Relaxed structures: BaB6

Biaxial strain was applied to BaB6 in the (110) plane. Positive strain is tensile. The atoms and the rest of the lattice relaxed, so that the only stress is the imposed one.

BaB6 (Pm-3m), relaxed in PBE+D3(BJ) (CP2K):
{"group": "Pm-3m", "cell": {"a": 4.253}, "sites": [["B", "6f", 0.2049, 0.5, 0.5], ["Ba", "1a", 0, 0, 0]]}

BaB6 (Pm-3m), -1.2% biaxial strain in the (110) plane, relaxed in PBEsol (VASP):
{"group": "Cmmm", "cell": {"a": 5.927, "b": 6.029, "c": 4.191}, "sites": [["B", "4l", 0, 0.5, 0.2036], ["B", "8q", 0.1487, 0.3529, 0.5], ["Ba", "2a", 0, 0, 0]]}

BaB6 (Pm-3m), -1.2% biaxial strain in the (110) plane, relaxed in PBE+D3(BJ) (CP2K):
{"group": "Cmmm", "cell": {"a": 5.942, "b": 6.043, "c": 4.202}, "sites": [["B", "4l", 0, 0.5, 0.204], ["B", "8q", 0.1484, 0.3531, 0.5], ["Ba", "2a", 0, 0, 0]]}

BaB6 (Pm-3m), -2.4% biaxial strain in the (110) plane, relaxed in PBEsol (VASP):
{"group": "Cmmm", "cell": {"a": 5.855, "b": 6.061, "c": 4.14}, "sites": [["B", "4l", 0, 0.5, 0.2029], ["B", "8q", 0.1496, 0.3535, 0.5], ["Ba", "2a", 0, 0, 0]]}

BaB6 (Pm-3m), -2.4% biaxial strain in the (110) plane, relaxed in PBE+D3(BJ) (CP2K):
{"group": "Cmmm", "cell": {"a": 5.87, "b": 6.072, "c": 4.151}, "sites": [["B", "4l", 0, 0.5, 0.2033], ["B", "8q", 0.1492, 0.3536, 0.5], ["Ba", "2a", 0, 0, 0]]}

BaB6 (Pm-3m), -3.6% biaxial strain in the (110) plane, relaxed in PBEsol (VASP):
{"group": "Cmmm", "cell": {"a": 5.783, "b": 6.092, "c": 4.089}, "sites": [["B", "4l", 0, 0.5, 0.2025], ["B", "8q", 0.1505, 0.3541, 0.5], ["Ba", "2a", 0, 0, 0]]}

BaB6 (Pm-3m), -3.6% biaxial strain in the (110) plane, relaxed in PBE (Quantum ESPRESSO):
{"group": "Cmmm", "cell": {"a": 5.822, "b": 6.131, "c": 4.117}, "sites": [["B", "4l", 0, 0.5, 0.2029], ["B", "8q", 0.15, 0.3543, 0.5], ["Ba", "2a", 0, 0, 0]]}

BaB6 (Pm-3m), -3.6% biaxial strain in the (110) plane, relaxed in r2SCAN (GPAW):
{"group": "Cmmm", "cell": {"a": 5.82, "b": 6.122, "c": 4.116}, "sites": [["B", "4l", 0, 0.5, 0.2032], ["B", "8q", 0.1497, 0.3545, 0.5], ["Ba", "2a", 0, 0, 0]]}

BaB6 (Pm-3m), -3.6% biaxial strain in the (110) plane, relaxed in PBE+D3(BJ) (CP2K):
{"group": "Cmmm", "cell": {"a": 5.798, "b": 6.101, "c": 4.1}, "sites": [["B", "4l", 0, 0.5, 0.2028], ["B", "8q", 0.1501, 0.3542, 0.5], ["Ba", "2a", 0, 0, 0]]}

BaB6 (Pm-3m), -3.6% biaxial strain in the (110) plane, other dimensions held, relaxed in PBEsol (VASP):
{"group": "Cmmm", "cell": {"a": 5.783, "b": 5.999, "c": 4.089}, "sites": [["B", "4l", 0, 0.5, 0.2024], ["B", "8q", 0.1501, 0.3533, 0.5], ["Ba", "2a", 0, 0, 0]]}

BaB6 (Pm-3m), -3.6% biaxial strain in the (110) plane, other dimensions held, relaxed in PBE+D3(BJ) (CP2K):
{"group": "Cmmm", "cell": {"a": 5.798, "b": 6.015, "c": 4.1}, "sites": [["B", "4l", 0, 0.5, 0.2028], ["B", "8q", 0.1498, 0.3534, 0.5], ["Ba", "2a", 0, 0, 0]]}
